Trigonal SnSi11 from first principles

This crystal was built from GeSi11 (R3; itself made from Si by substitution) by replacing Ge by Sn.

Method
LDA: plane-wave DFT (our DFT code), gave the structure
PET-OMat-S: machine-learned potential, relaxed for itself
r2SCAN: meta-GGA DFT (our DFT code), relaxed for itself
optB88-vdW: plane-wave DFT (VASP), at the LDA geometry

Computing times, on virtual CPUs of a shared Intel Xeon (Granite Rapids) server
Method | k-points | One run
LDA (our DFT code) | 4×4×4 | 35 s on 1 CPU
r2SCAN (our DFT code) | 4×4×4 | 32 s on 1 CPU
PET-OMat-S | n/a | under 1 s on 1 CPU
One run is the wall time to compute the 12-atom cell from scratch, at fixed geometry with those k-points, plus any analysis of its bands, orbitals and charges, which differs between methods.

Structure
The crystal is trigonal (R3). Its primitive cell in POSCAR format:
SnSi11
1.0
3.3436 1.9304 6.3883
-3.3436 1.9304 6.3883
0 -3.8609 6.3883
Si Sn
11 1
Direct
0.3518 0.3518 0.3518
0.8491 0.1933 0.5204
0.4755 0.4755 0.4755
0.9724 0.3359 0.6223
0.5204 0.8491 0.1933
0.1528 0.1528 0.1528
0.6223 0.9724 0.3359
0.6907 0.6907 0.6907
0.1933 0.5204 0.8491
0.8149 0.8149 0.8149
0.3359 0.6223 0.9724
0.0208 0.0208 0.0208

Stability
At 0 K, LDA finds no imaginary vibration at the zone centre. In LDA it is unstable against its elements.

Properties
Property | Method and value
Band gap (eV) | LDA gives 0.25, r2SCAN gives 0.57, optB88-vdW gives 0.43
Formation energy (eV/atom) | LDA gives 0.049, PET-OMat-S gives 0.051, r2SCAN gives 0.058
Volume per atom (Å³) | LDA gives 20.62, PET-OMat-S gives 21.47, r2SCAN gives 21.16
Bulk modulus (GPa) | LDA gives 90, PET-OMat-S gives 80, r2SCAN gives 90
Harmonic-mean electron mass (m_e) | r2SCAN gives 0.274, optB88-vdW gives 0.280
Harmonic-mean hole mass (m_e) | r2SCAN gives 0.25, optB88-vdW gives 0.26